Tetragonal ZnInGaTe4 from first principles

This crystal was derived from ZnIn2Te4 (I-4) by replacing 50% of the In by Ga in an ordered pattern.

How was it computed?
VASP relaxed the cell in r2SCAN, with PBE PAW potentials (Zn, Ga_d, In_d, Te), a 450 eV cutoff, Gaussian smearing of 0.02 eV. That geometry also served for the hybrid HSE06@PBE (GPAW). A copy was also relaxed with PBEsol (VASP).

Computing times, on virtual CPUs of a shared server
Method | k-points | One run
r2SCAN (VASP) | 6×6×6 | not given
r2SCAN (GPAW) | 6×6×6 | 9.2 min on 8 CPUs
PBEsol (VASP) | 6×6×6 | not given
r2SCAN+rVV10 (VASP) | 6×6×6 | not given
HSE06@PBE (GPAW) | 3×3×3 | 1.7 min on 2 CPUs
One run is the wall time to compute the 7-atom cell from scratch, at fixed geometry with those k-points, plus any analysis of its bands, orbitals and charges, which differs between methods.

Spin-orbit coupling is left out of the properties listed below, though the crystal holds Te.

What does the calculation predict?
Property | Method and value
Band gap (eV) | r2SCAN gives 1.40, HSE06@PBE gives 1.64, PBEsol gives 0.94
Formation energy (eV/atom) | r2SCAN gives −0.483, PBEsol gives −0.323
Volume per atom (Å³) | r2SCAN gives 32.40, PBEsol gives 31.06
Bulk modulus (GPa) | PBEsol gives 33
Harmonic-mean hole mass (m_e) | r2SCAN gives 0.24, PBEsol gives 0.18
Shear modulus (GPa) | PBEsol gives 19

In r2SCAN the gap is direct; the valence edge is mainly Te p; the conduction edge is mainly Te s, Ga s and Te p.

What is known of its stability?
At 0 K, PBEsol finds no imaginary vibration at the zone centre. Its r2SCAN energy of mixing from ZnIn2Te4 and ZnGa2Te4 in the I-4 structure is +4 meV/atom.

Where are the atoms?
The crystal is tetragonal (I-4). Its primitive cell in POSCAR format:
ZnInGaTe4
1.0
-3.0299 3.0299 6.1762
3.0299 -3.0299 6.1762
3.0299 3.0299 -6.1762
Zn Ga In Te
1 1 1 4
Direct
0 0 0
0.5 0.5 0
0.25 0.75 0.5
0.4044 0.9003 0.0515
0.0997 0.1512 0.5042
0.6471 0.5956 0.4958
0.8488 0.3529 0.9485

Zn has 4 Te at 2.68 Å; In has 4 Te at 2.81 Å; Ga has 4 Te at 2.65 Å.